Relaxed structures: CsCuAs

Biaxial strain was applied to CsCuAs in the (100) plane. Positive strain is tensile. Indices refer to the conventional cell of the ordered crystal (C2/m). The atoms and the rest of the lattice relaxed, so that the only stress is the imposed one.

CsCuAs (C2/m), relaxed in r2SCAN+D3(BJ) (doubtful: the k-mesh, or the interpolation on it, may be too coarse):
{"group": "C2/m", "cell": {"a": 13.912, "b": 4.14, "c": 6.659, "beta": 107.91}, "sites": [["As", "4i", 0.1376, 0.5, 0.8061], ["Cs", "4i", 0.0954, 0, 0.3019], ["Cu", "4i", 0.2116, 0, 0.9016]]}

CsCuAs (C2/m), relaxed in HSE06 (doubtful: the k-mesh, or the interpolation on it, may be too coarse):
{"group": "C2/m", "cell": {"a": 14.18, "b": 4.198, "c": 6.81, "beta": 108.08}, "sites": [["As", "4i", 0.1407, 0.5, 0.807], ["Cs", "4i", 0.0957, 0, 0.3026], ["Cu", "4i", 0.2108, 0, 0.9054]]}

CsCuAs (C2/m), relaxed in HSE12s (doubtful: the k-mesh, or the interpolation on it, may be too coarse):
{"group": "C2/m", "cell": {"a": 14.177, "b": 4.207, "c": 6.794, "beta": 108.03}, "sites": [["As", "4i", 0.1408, 0.5, 0.8071], ["Cs", "4i", 0.0954, 0, 0.3026], ["Cu", "4i", 0.2106, 0, 0.9053]]}

CsCuAs (C2/m), -0.5% biaxial strain in the (100) plane, relaxed in r2SCAN (doubtful: the k-mesh, or the interpolation on it, may be too coarse):
{"group": "C2/m", "cell": {"a": 14.122, "b": 4.147, "c": 6.712, "beta": 107.71}, "sites": [["As", "4i", 0.1391, 0.5, 0.8085], ["Cs", "4i", 0.0949, 0, 0.3026], ["Cu", "4i", 0.2112, 0, 0.9041]]}

CsCuAs (C2/m), -0.5% biaxial strain in the (100) plane, relaxed in PBEsol (doubtful: the k-mesh, or the interpolation on it, may be too coarse):
{"group": "C2/m", "cell": {"a": 13.85, "b": 4.115, "c": 6.59, "beta": 107.92}, "sites": [["As", "4i", 0.1349, 0.5, 0.8074], ["Cs", "4i", 0.0954, 0, 0.3034], ["Cu", "4i", 0.2106, 0, 0.9032]]}

CsCuAs (C2/m), -0.5% biaxial strain in the (100) plane, relaxed in r2SCAN+D3(BJ) (doubtful: the k-mesh, or the interpolation on it, may be too coarse):
{"group": "C2/m", "cell": {"a": 13.944, "b": 4.12, "c": 6.627, "beta": 107.66}, "sites": [["As", "4i", 0.1375, 0.5, 0.8062], ["Cs", "4i", 0.0949, 0, 0.3012], ["Cu", "4i", 0.2123, 0, 0.9012]]}

CsCuAs (C2/m), -0.5% biaxial strain in the (100) plane, relaxed in HSE06 (doubtful: the k-mesh, or the interpolation on it, may be too coarse):
{"group": "C2/m", "cell": {"a": 14.222, "b": 4.178, "c": 6.773, "beta": 107.91}, "sites": [["As", "4i", 0.1403, 0.5, 0.8081], ["Cs", "4i", 0.0955, 0, 0.3021], ["Cu", "4i", 0.211, 0, 0.9052]]}

CsCuAs (C2/m), -0.5% biaxial strain in the (100) plane, relaxed in HSE12s (doubtful: the k-mesh, or the interpolation on it, may be too coarse):
{"group": "C2/m", "cell": {"a": 14.219, "b": 4.186, "c": 6.757, "beta": 107.87}, "sites": [["As", "4i", 0.1404, 0.5, 0.8082], ["Cs", "4i", 0.0951, 0, 0.302], ["Cu", "4i", 0.2108, 0, 0.9051]]}

CsCuAs (C2/m), -1% biaxial strain in the (100) plane, relaxed in r2SCAN (doubtful: the k-mesh, or the interpolation on it, may be too coarse):
{"group": "C2/m", "cell": {"a": 14.157, "b": 4.126, "c": 6.678, "beta": 107.48}, "sites": [["As", "4i", 0.1389, 0.5, 0.8089], ["Cs", "4i", 0.0944, 0, 0.3018], ["Cu", "4i", 0.2119, 0, 0.9036]]}

CsCuAs (C2/m), -1% biaxial strain in the (100) plane, relaxed in PBEsol (doubtful: the k-mesh, or the interpolation on it, may be too coarse):
{"group": "C2/m", "cell": {"a": 13.883, "b": 4.094, "c": 6.556, "beta": 107.69}, "sites": [["As", "4i", 0.1347, 0.5, 0.8076], ["Cs", "4i", 0.0949, 0, 0.3026], ["Cu", "4i", 0.2113, 0, 0.9025]]}

CsCuAs (C2/m), -1% biaxial strain in the (100) plane, relaxed in r2SCAN+D3(BJ) (doubtful: the k-mesh, or the interpolation on it, may be too coarse):
{"group": "C2/m", "cell": {"a": 13.985, "b": 4.099, "c": 6.593, "beta": 107.43}, "sites": [["As", "4i", 0.1373, 0.5, 0.8064], ["Cs", "4i", 0.0943, 0, 0.3003], ["Cu", "4i", 0.2131, 0, 0.9007]]}

CsCuAs (C2/m), -1% biaxial strain in the (100) plane, relaxed in HSE06 (doubtful: the k-mesh, or the interpolation on it, may be too coarse):
{"group": "C2/m", "cell": {"a": 14.262, "b": 4.157, "c": 6.739, "beta": 107.78}, "sites": [["As", "4i", 0.14, 0.5, 0.8088], ["Cs", "4i", 0.0952, 0, 0.3017], ["Cu", "4i", 0.2112, 0, 0.9047]]}

CsCuAs (C2/m), -1% biaxial strain in the (100) plane, relaxed in HSE12s (doubtful: the k-mesh, or the interpolation on it, may be too coarse):
{"group": "C2/m", "cell": {"a": 14.259, "b": 4.165, "c": 6.723, "beta": 107.74}, "sites": [["As", "4i", 0.14, 0.5, 0.809], ["Cs", "4i", 0.0948, 0, 0.3016], ["Cu", "4i", 0.2109, 0, 0.9047]]}

CsCuAs (C2/m), -1.5% biaxial strain in the (100) plane, relaxed in r2SCAN (doubtful: the k-mesh, or the interpolation on it, may be too coarse):
{"group": "C2/m", "cell": {"a": 14.191, "b": 4.106, "c": 6.645, "beta": 107.21}, "sites": [["As", "4i", 0.1386, 0.5, 0.8094], ["Cs", "4i", 0.0939, 0, 0.3012], ["Cu", "4i", 0.2126, 0, 0.9031]]}

CsCuAs (C2/m), -1.5% biaxial strain in the (100) plane, relaxed in PBEsol (doubtful: the k-mesh, or the interpolation on it, may be too coarse):
{"group": "C2/m", "cell": {"a": 13.918, "b": 4.073, "c": 6.523, "beta": 107.44}, "sites": [["As", "4i", 0.1345, 0.5, 0.8078], ["Cs", "4i", 0.0943, 0, 0.3017], ["Cu", "4i", 0.2121, 0, 0.9019]]}

CsCuAs (C2/m), -1.5% biaxial strain in the (100) plane, relaxed in r2SCAN+D3(BJ) (doubtful: the k-mesh, or the interpolation on it, may be too coarse):
{"group": "C2/m", "cell": {"a": 14.015, "b": 4.078, "c": 6.56, "beta": 107.11}, "sites": [["As", "4i", 0.1372, 0.5, 0.8067], ["Cs", "4i", 0.0938, 0, 0.2996], ["Cu", "4i", 0.2139, 0, 0.9001]]}

CsCuAs (C2/m), -1.5% biaxial strain in the (100) plane, relaxed in HSE06 (doubtful: the k-mesh, or the interpolation on it, may be too coarse):
{"group": "C2/m", "cell": {"a": 14.302, "b": 4.136, "c": 6.705, "beta": 107.63}, "sites": [["As", "4i", 0.1396, 0.5, 0.8097], ["Cs", "4i", 0.0949, 0, 0.3012], ["Cu", "4i", 0.2114, 0, 0.9043]]}

CsCuAs (C2/m), -1.5% biaxial strain in the (100) plane, relaxed in HSE12s (doubtful: the k-mesh, or the interpolation on it, may be too coarse):
{"group": "C2/m", "cell": {"a": 14.3, "b": 4.144, "c": 6.689, "beta": 107.58}, "sites": [["As", "4i", 0.1397, 0.5, 0.8098], ["Cs", "4i", 0.0945, 0, 0.3011], ["Cu", "4i", 0.2112, 0, 0.9043]]}

CsCuAs (C2/m), -1.5% biaxial strain in the (100) plane, other dimensions held, relaxed in r2SCAN (doubtful: the k-mesh, or the interpolation on it, may be too coarse):
{"group": "C2/m", "cell": {"a": 14.071, "b": 4.106, "c": 6.646, "beta": 107.71}, "sites": [["As", "4i", 0.1377, 0.5, 0.8071], ["Cs", "4i", 0.0947, 0, 0.301], ["Cu", "4i", 0.2123, 0, 0.9023]]}

CsCuAs (C2/m), -1.5% biaxial strain in the (100) plane, other dimensions held, relaxed in PBEsol (doubtful: the k-mesh, or the interpolation on it, may be too coarse):
{"group": "C2/m", "cell": {"a": 13.799, "b": 4.073, "c": 6.524, "beta": 107.86}, "sites": [["As", "4i", 0.1338, 0.5, 0.8048], ["Cs", "4i", 0.0952, 0, 0.3013], ["Cu", "4i", 0.212, 0, 0.9008]]}

CsCuAs (C2/m), -1.5% biaxial strain in the (100) plane, other dimensions held, relaxed in r2SCAN+D3(BJ) (doubtful: the k-mesh, or the interpolation on it, may be too coarse):
{"group": "C2/m", "cell": {"a": 13.889, "b": 4.078, "c": 6.561, "beta": 107.65}, "sites": [["As", "4i", 0.1363, 0.5, 0.8042], ["Cs", "4i", 0.0947, 0, 0.2994], ["Cu", "4i", 0.2135, 0, 0.8992]]}

CsCuAs (C2/m), -1.5% biaxial strain in the (100) plane, other dimensions held, relaxed in HSE06 (doubtful: the k-mesh, or the interpolation on it, may be too coarse):
{"group": "C2/m", "cell": {"a": 14.163, "b": 4.136, "c": 6.706, "beta": 107.84}, "sites": [["As", "4i", 0.139, 0.5, 0.8079], ["Cs", "4i", 0.0952, 0, 0.3012], ["Cu", "4i", 0.2113, 0, 0.9036]]}

CsCuAs (C2/m), -1.5% biaxial strain in the (100) plane, other dimensions held, relaxed in HSE12s (doubtful: the k-mesh, or the interpolation on it, may be too coarse):
{"group": "C2/m", "cell": {"a": 14.159, "b": 4.144, "c": 6.69, "beta": 107.8}, "sites": [["As", "4i", 0.1391, 0.5, 0.8078], ["Cs", "4i", 0.0948, 0, 0.301], ["Cu", "4i", 0.2111, 0, 0.9035]]}
